Relaxed structures: Ag2Zn8Ga

Films of Ag2Zn8Ga with (100) faces were cut to different thicknesses. Each has the bulk's composition, and bare surfaces. Indices refer to the conventional cell of the ordered crystal (C2/m). The in-plane lattice was held at the bulk's, and all atoms relaxed.

Ag2Zn8Ga (C2/m), relaxed in r2SCAN+D3(BJ)-ATM:
{"group": "C2/m", "cell": {"a": 13.692, "b": 3.78, "c": 6.478, "beta": 101.5}, "sites": [["Ag", "4i", 0.2251, 0.5, 0.6501], ["Ga", "2a", 0, 0, 0], ["Zn", "4i", 0.0399, 0.5, 0.7248], ["Zn", "4i", 0.0899, 0, 0.4627], ["Zn", "4i", 0.1374, 0.5, 0.1929], ["Zn", "4i", 0.1799, 0, 0.9188]]}

The (100) surface of Ag2Zn8Ga (C2/m), 6.7 Å film, relaxed in r2SCAN:
11
Lattice="6.5331 0 0 0 3.7962 0 0 0 19.0378" pbc="T T F"
Ag 1.925 0 7.146
Zn 5.192 0 7.12
Zn 0.252 1.898 7.437
Zn 3.598 1.898 7.437
Zn 0.536 0 9.519
Zn 3.314 0 9.519
Ga 5.192 1.898 9.519
Zn 0.252 1.898 11.601
Zn 3.598 1.898 11.601
Ag 1.925 0 11.892
Zn 5.192 0 11.918

The (100) surface of Ag2Zn8Ga (C2/m), 6.7 Å film, relaxed in PBEsol:
11
Lattice="6.4735 0 0 0 3.7801 0 0 0 19.0378" pbc="T T F"
Ag 1.907 0 7.139
Zn 5.144 0 7.12
Zn 0.259 1.89 7.457
Zn 3.555 1.89 7.456
Zn 0.548 0 9.519
Zn 3.267 0 9.518
Ga 5.144 1.89 9.519
Zn 0.26 1.89 11.581
Zn 3.556 1.89 11.581
Ag 1.908 0 11.898
Zn 5.144 0 11.918

The (100) surface of Ag2Zn8Ga (C2/m), 6.7 Å film, relaxed in r2SCAN+D3(BJ)-ATM:
11
Lattice="6.4772 0 0 0 3.7821 0 0 0 19.0378" pbc="T T F"
Ag 1.909 0 7.127
Zn 5.147 0 7.134
Zn 0.257 1.891 7.455
Zn 3.56 1.891 7.455
Zn 0.546 0 9.519
Zn 3.271 0 9.519
Ga 5.147 1.891 9.519
Zn 0.257 1.891 11.582
Zn 3.56 1.891 11.582
Ag 1.909 0 11.911
Zn 5.147 0 11.904

The (100) surface of Ag2Zn8Ga (C2/m), 13.4 Å film, relaxed in r2SCAN:
22
Lattice="6.5331 0 0 0 3.7962 0 0 0 25.737" pbc="T T F"
Ag 1.956 0 6.685
Zn 0.088 1.898 7.132
Zn 4.734 0 7.396
Zn 2.95 1.898 8.148
Zn 0.713 0 9.036
Ga 5.346 1.898 9.529
Zn 3.457 0 10.004
Zn 1.556 1.898 10.642
Zn 6.091 0 11.406
Zn 4.227 1.898 11.949
Ag 2.265 0 12.448
Ag 0.243 1.898 13.289
Zn 4.815 0 13.788
Zn 2.951 1.898 14.331
Zn 0.953 0 15.095
Zn 5.585 1.898 15.733
Ga 3.696 0 16.208
Zn 1.796 1.898 16.701
Zn 6.091 0 17.589
Zn 4.307 1.898 18.341
Zn 2.421 0 18.605
Ag 0.553 1.898 19.052

The (100) surface of Ag2Zn8Ga (C2/m), 13.4 Å film, relaxed in PBEsol:
22
Lattice="6.4735 0 0 0 3.7801 0 0 0 25.737" pbc="T T F"
Ag 1.944 0 6.707
Zn 0.088 1.89 7.12
Zn 4.685 0 7.369
Zn 2.922 1.89 8.177
Zn 0.735 0 9.044
Ga 5.313 1.89 9.519
Zn 3.44 0 10.026
Zn 1.55 1.89 10.671
Zn 6.059 0 11.407
Zn 4.198 1.89 11.946
Ag 2.256 0 12.463
Ag 0.229 1.89 13.274
Zn 4.761 0 13.791
Zn 2.9 1.89 14.33
Zn 0.936 0 15.066
Zn 5.52 1.89 15.711
Ga 3.646 0 16.218
Zn 1.75 1.89 16.693
Zn 6.037 0 17.56
Zn 4.275 1.89 18.368
Zn 2.398 0 18.617
Ag 0.542 1.89 19.03

The (100) surface of Ag2Zn8Ga (C2/m), 13.4 Å film, relaxed in r2SCAN+D3(BJ)-ATM:
22
Lattice="6.4772 0 0 0 3.7821 0 0 0 25.737" pbc="T T F"
Ag 1.981 0 6.68
Zn 0.116 1.891 7.128
Zn 4.73 0 7.415
Zn 2.935 1.891 8.176
Zn 0.752 0 9.038
Ga 5.331 1.891 9.529
Zn 3.451 0 10.021
Zn 1.553 1.891 10.653
Zn 6.046 0 11.398
Zn 4.189 1.891 11.947
Ag 2.25 0 12.456
Ag 0.237 1.891 13.281
Zn 4.776 0 13.79
Zn 2.918 1.891 14.339
Zn 0.934 0 15.084
Zn 5.513 1.891 15.716
Ga 3.634 0 16.208
Zn 1.735 1.891 16.699
Zn 6.029 0 17.561
Zn 4.235 1.891 18.322
Zn 2.372 0 18.609
Ag 0.506 1.891 19.057

The (100) surface of Ag2Zn8Ga (C2/m), 20.1 Å film, relaxed in r2SCAN:
33
Lattice="6.5331 0 0 0 3.7962 0 0 0 32.4361" pbc="T T F"
Ag 1.957 0 6.637
Zn 0.081 1.898 7.064
Zn 4.718 0 7.28
Zn 2.922 1.898 8.14
Zn 0.757 0 9.007
Ga 5.345 1.898 9.456
Zn 3.46 0 10
Zn 1.567 1.898 10.632
Zn 6.031 0 11.327
Zn 4.189 1.898 11.934
Ag 2.264 0 12.462
Ag 0.192 1.898 13.181
Zn 4.834 0 13.792
Zn 2.917 1.898 14.355
Zn 1.044 0 14.987
Zn 5.755 1.898 15.684
Ga 3.85 0 16.218
Zn 1.946 1.898 16.752
Zn 0.123 0 17.449
Zn 4.783 1.898 18.081
Zn 2.867 0 18.645
Ag 0.975 1.898 19.255
Ag 5.437 0 19.974
Zn 3.511 1.898 20.502
Zn 1.67 0 21.109
Zn 6.133 1.898 21.804
Zn 4.24 0 22.437
Ga 2.355 1.898 22.98
Zn 0.41 0 23.429
Zn 4.778 1.898 24.296
Zn 2.983 0 25.156
Zn 1.086 1.898 25.372
Ag 5.743 0 25.799

The (100) surface of Ag2Zn8Ga (C2/m), 20.1 Å film, relaxed in PBEsol:
33
Lattice="6.4735 0 0 0 3.7801 0 0 0 32.4361" pbc="T T F"
Ag 1.936 0 6.674
Zn 0.073 1.89 7.067
Zn 4.657 0 7.272
Zn 2.883 1.89 8.184
Zn 0.772 0 9.029
Ga 5.306 1.89 9.46
Zn 3.437 0 10.034
Zn 1.56 1.89 10.676
Zn 6.013 0 11.345
Zn 4.164 1.89 11.937
Ag 2.256 0 12.489
Ag 0.19 1.89 13.189
Zn 4.786 0 13.79
Zn 2.88 1.89 14.357
Zn 1.027 0 14.988
Zn 5.696 1.89 15.677
Ga 3.815 0 16.218
Zn 1.934 1.89 16.759
Zn 0.13 0 17.449
Zn 4.75 1.89 18.079
Zn 2.844 0 18.646
Ag 0.967 1.89 19.247
Ag 5.375 0 19.947
Zn 3.466 1.89 20.499
Zn 1.617 0 21.091
Zn 6.07 1.89 21.76
Zn 4.193 0 22.402
Ga 2.324 1.89 22.976
Zn 0.384 0 23.407
Zn 4.748 1.89 24.252
Zn 2.973 0 25.164
Zn 1.084 1.89 25.369
Ag 5.694 0 25.762

The (100) surface of Ag2Zn8Ga (C2/m), 20.1 Å film, relaxed in r2SCAN+D3(BJ)-ATM:
33
Lattice="6.4772 0 0 0 3.7821 0 0 0 32.4361" pbc="T T F"
Ag 1.979 0 6.655
Zn 0.108 1.891 7.088
Zn 4.711 0 7.312
Zn 2.916 1.891 8.174
Zn 0.772 0 9.023
Ga 5.322 1.891 9.477
Zn 3.444 0 10.019
Zn 1.557 1.891 10.647
Zn 5.989 0 11.339
Zn 4.152 1.891 11.938
Ag 2.244 0 12.471
Ag 0.192 1.891 13.19
Zn 4.793 0 13.797
Zn 2.898 1.891 14.36
Zn 1.04 0 14.992
Zn 5.706 1.891 15.686
Ga 3.817 0 16.218
Zn 1.928 1.891 16.75
Zn 0.118 0 17.444
Zn 4.737 1.891 18.076
Zn 2.841 0 18.639
Ag 0.966 1.891 19.246
Ag 5.39 0 19.965
Zn 3.482 1.891 20.498
Zn 1.645 0 21.097
Zn 6.077 1.891 21.789
Zn 4.191 0 22.417
Ga 2.312 1.891 22.959
Zn 0.385 0 23.413
Zn 4.719 1.891 24.262
Zn 2.923 0 25.124
Zn 1.049 1.891 25.348
Ag 5.656 0 25.781
